Relaxed structures: InAl3Sb4

In InAl3Sb4, every Sb atom was replaced by P or Bi. Each began in the structure of InAl3Sb4, and the atoms and the lattice relaxed within its symmetry.

InAl3Sb4 (Cm), relaxed in GAM (VASP):
{"group": "Cm", "cell": {"a": 14.971, "b": 4.518, "c": 7.822, "beta": 100.01}, "sites": [["Al", "2a", 0.002, 0.5, 0.5044], ["Al", "2a", 0.2498, 0, 0.7502], ["Al", "2a", 0.4978, 0.5, 0.995], ["In", "2a", 0.2504, 0.5, 0.2506], ["Sb", "2a", 0.1815, 0, 0.0463], ["Sb", "2a", 0.1862, 0.5, 0.5765], ["Sb", "2a", 0.4351, 0, 0.8114], ["Sb", "2a", 0.447, 0.5, 0.3156]]}

InAl3Sb4 (Cm), relaxed in r2SCAN+D4 (VASP):
{"group": "Cm", "cell": {"a": 14.653, "b": 4.421, "c": 7.652, "beta": 100.03}, "sites": [["Al", "2a", 0.002, 0, 0.0043], ["Al", "2a", 0.25, 0.5, 0.2505], ["Al", "2a", 0.4987, 0, 0.496], ["In", "2a", 0.2493, 0, 0.7489], ["Sb", "2a", 0.054, 0, 0.6847], ["Sb", "2a", 0.0646, 0.5, 0.1883], ["Sb", "2a", 0.3138, 0, 0.4253], ["Sb", "2a", 0.3177, 0.5, 0.952]]}

InAl3Sb4 (Cm), relaxed in PBE0+SOC (our DFT code):
{"group": "Cm", "cell": {"a": 14.666, "b": 4.42, "c": 7.663, "beta": 99.98}, "sites": [["Al", "2a", 0.0014, 0.5, 0.504], ["Al", "2a", 0.25, 0, 0.7496], ["Al", "2a", 0.498, 0.5, 0.9958], ["In", "2a", 0.2507, 0.5, 0.2509], ["Sb", "2a", 0.1823, 0, 0.0482], ["Sb", "2a", 0.1863, 0.5, 0.5744], ["Sb", "2a", 0.4354, 0, 0.8117], ["Sb", "2a", 0.4458, 0.5, 0.3153]]}

InAl3Sb4 (Cm), relaxed in AM05 (SIESTA):
{"group": "Cm", "cell": {"a": 14.729, "b": 4.443, "c": 7.689, "beta": 100.03}, "sites": [["Al", "2a", 0.0021, 0, 0.0043], ["Al", "2a", 0.2499, 0.5, 0.2505], ["Al", "2a", 0.4987, 0, 0.4961], ["In", "2a", 0.2493, 0, 0.749], ["Sb", "2a", 0.0541, 0, 0.6846], ["Sb", "2a", 0.0644, 0.5, 0.1882], ["Sb", "2a", 0.3138, 0, 0.4253], ["Sb", "2a", 0.3178, 0.5, 0.952]]}

InAl3P4 (Cm), relaxed in r2SCAN (our DFT code):
{"group": "Cm", "cell": {"a": 13.086, "b": 3.945, "c": 6.836, "beta": 100.01}, "sites": [["Al", "2a", 0.0022, 0.5, 0.5051], ["Al", "2a", 0.2498, 0, 0.7498], ["Al", "2a", 0.4974, 0.5, 0.9948], ["In", "2a", 0.2508, 0.5, 0.251], ["P", "2a", 0.1804, 0, 0.0434], ["P", "2a", 0.186, 0.5, 0.5784], ["P", "2a", 0.4348, 0, 0.8113], ["P", "2a", 0.4486, 0.5, 0.3164]]}

InAl3P4 (Cm), relaxed in GAM (VASP):
{"group": "Cm", "cell": {"a": 13.086, "b": 3.945, "c": 6.839, "beta": 99.99}, "sites": [["Al", "2a", 0.0023, 0.5, 0.5053], ["Al", "2a", 0.2495, 0, 0.75], ["Al", "2a", 0.4979, 0.5, 0.9947], ["In", "2a", 0.2506, 0.5, 0.2508], ["P", "2a", 0.1803, 0, 0.0428], ["P", "2a", 0.1859, 0.5, 0.5789], ["P", "2a", 0.4346, 0, 0.8112], ["P", "2a", 0.4489, 0.5, 0.3164]]}

InAl3P4 (Cm), relaxed in r2SCAN+D4 (VASP):
{"group": "Cm", "cell": {"a": 13.033, "b": 3.929, "c": 6.807, "beta": 100.01}, "sites": [["Al", "2a", 0.0022, 0.5, 0.5052], ["Al", "2a", 0.2498, 0, 0.7497], ["Al", "2a", 0.4974, 0.5, 0.9946], ["In", "2a", 0.2509, 0.5, 0.2511], ["P", "2a", 0.1803, 0, 0.0432], ["P", "2a", 0.186, 0.5, 0.5786], ["P", "2a", 0.4347, 0, 0.8112], ["P", "2a", 0.4488, 0.5, 0.3164]]}

InAl3P4 (Cm), relaxed in HSE06 (our DFT code):
{"group": "Cm", "cell": {"a": 13.079, "b": 3.942, "c": 6.833, "beta": 99.99}, "sites": [["Al", "2a", 0.0022, 0.5, 0.5051], ["Al", "2a", 0.2498, 0, 0.7498], ["Al", "2a", 0.4975, 0.5, 0.9948], ["In", "2a", 0.2508, 0.5, 0.2509], ["P", "2a", 0.1805, 0, 0.0437], ["P", "2a", 0.1861, 0.5, 0.5781], ["P", "2a", 0.4348, 0, 0.8113], ["P", "2a", 0.4484, 0.5, 0.3163]]}

InAl3P4 (Cm), relaxed in PBE0+SOC (our DFT code):
{"group": "Cm", "cell": {"a": 13.071, "b": 3.939, "c": 6.829, "beta": 99.99}, "sites": [["Al", "2a", 0.0021, 0.5, 0.505], ["Al", "2a", 0.2498, 0, 0.7499], ["Al", "2a", 0.4975, 0.5, 0.9949], ["In", "2a", 0.2508, 0.5, 0.2509], ["P", "2a", 0.1806, 0, 0.0439], ["P", "2a", 0.1861, 0.5, 0.5779], ["P", "2a", 0.4348, 0, 0.8113], ["P", "2a", 0.4483, 0.5, 0.3162]]}

InAl3Bi4 (Cm), relaxed in PBEsol (our DFT code):
{"group": "Cm", "cell": {"a": 15.098, "b": 4.562, "c": 7.882, "beta": 100.11}, "sites": [["Al", "2a", 0.0021, 0, 0.0045], ["Al", "2a", 0.2498, 0.5, 0.2506], ["Al", "2a", 0.4988, 0, 0.4962], ["Bi", "2a", 0.0542, 0, 0.6847], ["Bi", "2a", 0.0644, 0.5, 0.1882], ["Bi", "2a", 0.3138, 0, 0.4254], ["Bi", "2a", 0.3176, 0.5, 0.9516], ["In", "2a", 0.2493, 0, 0.7488]]}

InAl3Bi4 (Cm), relaxed in GAM (VASP):
{"group": "Cm", "cell": {"a": 15.633, "b": 4.724, "c": 8.171, "beta": 100.06}, "sites": [["Al", "2a", 0.0021, 0.5, 0.5045], ["Al", "2a", 0.2496, 0, 0.7502], ["Al", "2a", 0.4976, 0.5, 0.9948], ["Bi", "2a", 0.1814, 0, 0.0462], ["Bi", "2a", 0.1864, 0.5, 0.5765], ["Bi", "2a", 0.4351, 0, 0.8113], ["Bi", "2a", 0.4473, 0.5, 0.3159], ["In", "2a", 0.2506, 0.5, 0.2506]]}

InAl3Bi4 (Cm), relaxed in r2SCAN+D4 (VASP):
{"group": "Cm", "cell": {"a": 15.135, "b": 4.567, "c": 7.904, "beta": 100.06}, "sites": [["Al", "2a", 0.002, 0, 0.0044], ["Al", "2a", 0.25, 0.5, 0.2505], ["Al", "2a", 0.4988, 0, 0.496], ["Bi", "2a", 0.0541, 0, 0.6848], ["Bi", "2a", 0.0646, 0.5, 0.1883], ["Bi", "2a", 0.3138, 0, 0.4256], ["Bi", "2a", 0.3176, 0.5, 0.9517], ["In", "2a", 0.2492, 0, 0.7487]]}

InAl3Bi4 (Cm), relaxed in HSE06 (our DFT code):
{"group": "Cm", "cell": {"a": 15.124, "b": 4.56, "c": 7.901, "beta": 99.99}, "sites": [["Al", "2a", 0.0014, 0.5, 0.504], ["Al", "2a", 0.2501, 0, 0.7497], ["Al", "2a", 0.498, 0.5, 0.9956], ["Bi", "2a", 0.1823, 0, 0.0482], ["Bi", "2a", 0.1862, 0.5, 0.5746], ["Bi", "2a", 0.4354, 0, 0.8116], ["Bi", "2a", 0.4458, 0.5, 0.3152], ["In", "2a", 0.2507, 0.5, 0.2512]]}

InAl3Bi4 (Cm), relaxed in PBE0+SOC (our DFT code):
{"group": "Cm", "cell": {"a": 15.128, "b": 4.559, "c": 7.905, "beta": 99.84}, "sites": [["Al", "2a", 0.0015, 0.5, 0.5038], ["Al", "2a", 0.25, 0, 0.7495], ["Al", "2a", 0.498, 0.5, 0.9952], ["Bi", "2a", 0.1822, 0, 0.0485], ["Bi", "2a", 0.1861, 0.5, 0.5751], ["Bi", "2a", 0.4354, 0, 0.8117], ["Bi", "2a", 0.446, 0.5, 0.3153], ["In", "2a", 0.2508, 0.5, 0.251]]}

InAl3Bi4 (Cm), relaxed in AM05 (SIESTA):
{"group": "Cm", "cell": {"a": 15.207, "b": 4.591, "c": 7.941, "beta": 100.08}, "sites": [["Al", "2a", 0.0021, 0, 0.0043], ["Al", "2a", 0.2498, 0.5, 0.2505], ["Al", "2a", 0.4987, 0, 0.4962], ["Bi", "2a", 0.0543, 0, 0.6848], ["Bi", "2a", 0.0643, 0.5, 0.1883], ["Bi", "2a", 0.3138, 0, 0.4254], ["Bi", "2a", 0.3176, 0.5, 0.9518], ["In", "2a", 0.2494, 0, 0.7488]]}

InAl3Bi4 (Cm), held on the lattice of InAl3Sb4, relaxed in r2SCAN (our DFT code):
{"group": "Cm", "cell": {"a": 14.696, "b": 4.434, "c": 7.675, "beta": 100.02}, "sites": [["Al", "2a", 0.0023, 0, 0.0052], ["Al", "2a", 0.2497, 0.5, 0.251], ["Al", "2a", 0.4992, 0, 0.496], ["Bi", "2a", 0.0532, 0, 0.6849], ["Bi", "2a", 0.0647, 0.5, 0.1884], ["Bi", "2a", 0.3142, 0, 0.4244], ["Bi", "2a", 0.318, 0.5, 0.9524], ["In", "2a", 0.2487, 0, 0.7478]]}

InAl3Bi4 (Cm), held on the lattice of InAl3Sb4, relaxed in PBEsol (our DFT code):
{"group": "Cm", "cell": {"a": 14.636, "b": 4.419, "c": 7.641, "beta": 100.05}, "sites": [["Al", "2a", 0.0023, 0, 0.0053], ["Al", "2a", 0.2495, 0.5, 0.2512], ["Al", "2a", 0.4995, 0, 0.4962], ["Bi", "2a", 0.0533, 0, 0.685], ["Bi", "2a", 0.0645, 0.5, 0.1882], ["Bi", "2a", 0.3144, 0, 0.4245], ["Bi", "2a", 0.3178, 0.5, 0.9522], ["In", "2a", 0.2487, 0, 0.7474]]}

InAl3Bi4 (Cm), held on the lattice of InAl3Sb4, relaxed in GAM (VASP):
{"group": "Cm", "cell": {"a": 14.971, "b": 4.518, "c": 7.822, "beta": 100.01}, "sites": [["Al", "2a", 0.0013, 0.5, 0.5047], ["Al", "2a", 0.2503, 0, 0.7492], ["Al", "2a", 0.4973, 0.5, 0.9945], ["Bi", "2a", 0.1813, 0, 0.0456], ["Bi", "2a", 0.1859, 0.5, 0.5769], ["Bi", "2a", 0.4351, 0, 0.8116], ["Bi", "2a", 0.4477, 0.5, 0.3157], ["In", "2a", 0.2511, 0.5, 0.2518]]}

InAl3Bi4 (Cm), held on the lattice of InAl3Sb4, relaxed in r2SCAN+D4 (VASP):
{"group": "Cm", "cell": {"a": 14.656, "b": 4.422, "c": 7.654, "beta": 100.02}, "sites": [["Al", "2a", 0.0023, 0, 0.0051], ["Al", "2a", 0.2497, 0.5, 0.2513], ["Al", "2a", 0.4994, 0, 0.4958], ["Bi", "2a", 0.0532, 0, 0.6848], ["Bi", "2a", 0.0647, 0.5, 0.1881], ["Bi", "2a", 0.3143, 0, 0.4248], ["Bi", "2a", 0.3178, 0.5, 0.9523], ["In", "2a", 0.2486, 0, 0.7478]]}

InAl3Bi4 (Cm), held on the lattice of InAl3Sb4, relaxed in HSE06 (our DFT code):
{"group": "Cm", "cell": {"a": 14.677, "b": 4.425, "c": 7.669, "beta": 99.99}, "sites": [["Al", "2a", 0.0009, 0.5, 0.5041], ["Al", "2a", 0.2503, 0, 0.749], ["Al", "2a", 0.4977, 0.5, 0.995], ["Bi", "2a", 0.1821, 0, 0.0476], ["Bi", "2a", 0.1859, 0.5, 0.5754], ["Bi", "2a", 0.4353, 0, 0.8117], ["Bi", "2a", 0.4467, 0.5, 0.3151], ["In", "2a", 0.2512, 0.5, 0.2521]]}

InAl3Bi4 (Cm), held on the lattice of InAl3Sb4, relaxed in PBE0+SOC (our DFT code):
{"group": "Cm", "cell": {"a": 14.666, "b": 4.42, "c": 7.663, "beta": 99.98}, "sites": [["Al", "2a", 0.0008, 0.5, 0.5044], ["Al", "2a", 0.2504, 0, 0.7489], ["Al", "2a", 0.4976, 0.5, 0.9951], ["Bi", "2a", 0.1819, 0, 0.0472], ["Bi", "2a", 0.1857, 0.5, 0.5752], ["Bi", "2a", 0.4353, 0, 0.8118], ["Bi", "2a", 0.4468, 0.5, 0.3153], ["In", "2a", 0.2515, 0.5, 0.2522]]}
